Relaxed structures: CuS2

A uniaxial stress strained CuS2 along [111]. Positive strain is tensile. The atoms and the rest of the lattice relaxed, so that the only stress is the imposed one.

CuS2 (Pa-3), -1% uniaxial strain along [111], relaxed in r2SCAN (VASP):
{"group": "R-3", "cell": {"a": 8.2, "c": 9.918}, "sites": [["Cu", "3a", 0, 0, 0], ["Cu", "9e", 0, 0.5, 0], ["S", "6c", 0, 0, 0.3988], ["S", "18f", 0.0331, 0.2667, 0.8672]]}

CuS2 (Pa-3), -1% uniaxial strain along [111], relaxed in PBEsol (VASP):
{"group": "R-3", "cell": {"a": 8.098, "c": 9.79}, "sites": [["Cu", "3a", 0, 0, 0], ["Cu", "9e", 0, 0.5, 0], ["S", "6c", 0, 0, 0.3969], ["S", "18f", 0.0307, 0.2654, 0.8678]]}

CuS2 (Pa-3), -2% uniaxial strain along [111], relaxed in r2SCAN (VASP):
{"group": "R-3", "cell": {"a": 8.223, "c": 9.818}, "sites": [["Cu", "3a", 0, 0, 0], ["Cu", "9e", 0, 0.5, 0], ["S", "6c", 0, 0, 0.3979], ["S", "18f", 0.0335, 0.2669, 0.8675]]}

CuS2 (Pa-3), -2% uniaxial strain along [111], relaxed in PBEsol (VASP):
{"group": "R-3", "cell": {"a": 8.122, "c": 9.691}, "sites": [["Cu", "3a", 0, 0, 0], ["Cu", "9e", 0, 0.5, 0], ["S", "6c", 0, 0, 0.396], ["S", "18f", 0.0311, 0.2657, 0.8683]]}

CuS2 (Pa-3), -3% uniaxial strain along [111], relaxed in r2SCAN (VASP):
{"group": "R-3", "cell": {"a": 8.247, "c": 9.717}, "sites": [["Cu", "3a", 0, 0, 0], ["Cu", "9e", 0, 0.5, 0], ["S", "6c", 0, 0, 0.3971], ["S", "18f", 0.0339, 0.2672, 0.8679]]}

CuS2 (Pa-3), -3% uniaxial strain along [111], relaxed in PBEsol (VASP):
{"group": "R-3", "cell": {"a": 8.147, "c": 9.593}, "sites": [["Cu", "3a", 0, 0, 0], ["Cu", "9e", 0, 0.5, 0], ["S", "6c", 0, 0, 0.3951], ["S", "18f", 0.0316, 0.2661, 0.8688]]}

CuS2 (Pa-3), -3% uniaxial strain along [111], other dimensions held, relaxed in r2SCAN (VASP):
{"group": "R-3", "cell": {"a": 8.18, "c": 9.717}, "sites": [["Cu", "3a", 0, 0, 0], ["Cu", "9e", 0, 0.5, 0], ["S", "6c", 0, 0, 0.3971], ["S", "18f", 0.0331, 0.2668, 0.8679]]}

CuS2 (Pa-3), -3% uniaxial strain along [111], other dimensions held, relaxed in PBEsol (VASP):
{"group": "R-3", "cell": {"a": 8.074, "c": 9.593}, "sites": [["Cu", "3a", 0, 0, 0], ["Cu", "9e", 0, 0.5, 0], ["S", "6c", 0, 0, 0.3952], ["S", "18f", 0.0307, 0.2655, 0.8687]]}
